Computed properties of LaYAl2O6 (I-42m)

The starting structure is that of LaAlO3 (I4/mcm), with 1/2 of the La replaced by Y in one ordered arrangement.

The geometry is from PBEsol (Quantum ESPRESSO, 40 Ry cutoff) under symmetry constraints. Single-point runs followed with the hybrid HSE06 (our DFT code). Values from the machine-learned potential MACE-MPA-0 and r2SCAN (our DFT code) follow a separate relaxation.

Computing times, on virtual CPUs of a shared Intel Xeon (Granite Rapids) server
Method | k-points | One run
PBEsol (Quantum ESPRESSO) | 6×6×6 | not given
r2SCAN (our DFT code) | 6×6×6 | 70 s on 1 CPU
HSE06 (our DFT code) | 4×4×4 | 2.1 min on 1 CPU
MACE-MPA-0 | n/a | under 1 s on 1 CPU
One run is the wall time to compute the 10-atom cell from scratch, at fixed geometry with those k-points, plus any analysis of its bands, orbitals and charges, which differs between methods.

A machine-learned potential finds that this structure, once disturbed, distorts and gains at least 14 meV per atom.

data_LaYAl2O6
_symmetry_space_group_name_H-M 'I-42m'
_symmetry_Int_Tables_number 121
_cell_length_a 5.262
_cell_length_b 5.262
_cell_length_c 7.546
_cell_angle_alpha 90
_cell_angle_beta 90
_cell_angle_gamma 90
loop_
_atom_site_label
_atom_site_fract_x
_atom_site_fract_y
_atom_site_fract_z
O1 0.3007 0.3007 0.2622
O2 0 0.5 0
Al1 0 0.5 0.25
Y1 0 0 0
La1 0 0 0.5

Y has 8 O at 2.33 to 2.63 Å.

Property | Method and value
Band gap (eV) | PBEsol gives 3.62, HSE06 gives 5.20, r2SCAN gives 4.18
Formation energy (eV/atom) | PBEsol gives −3.396, MACE-MPA-0 gives −3.435, r2SCAN gives −3.602
Volume per atom (Å³) | PBEsol gives 10.45, MACE-MPA-0 gives 10.79, r2SCAN gives 10.52
Harmonic-mean electron mass (m_e) | PBEsol gives 0.627, r2SCAN gives 0.627
Harmonic-mean hole mass (m_e) | PBEsol gives 1.06
Highest TO phonon at Γ (cm⁻¹) | MACE-MPA-0 gives 738

In PBEsol the gap is direct; the valence edge is mainly O p; the conduction edge is mainly Y d and La d.

At 0 K, PBEsol in our DFT code finds it unstable, with imaginary vibration at the zone centre (down to 124i cm⁻¹).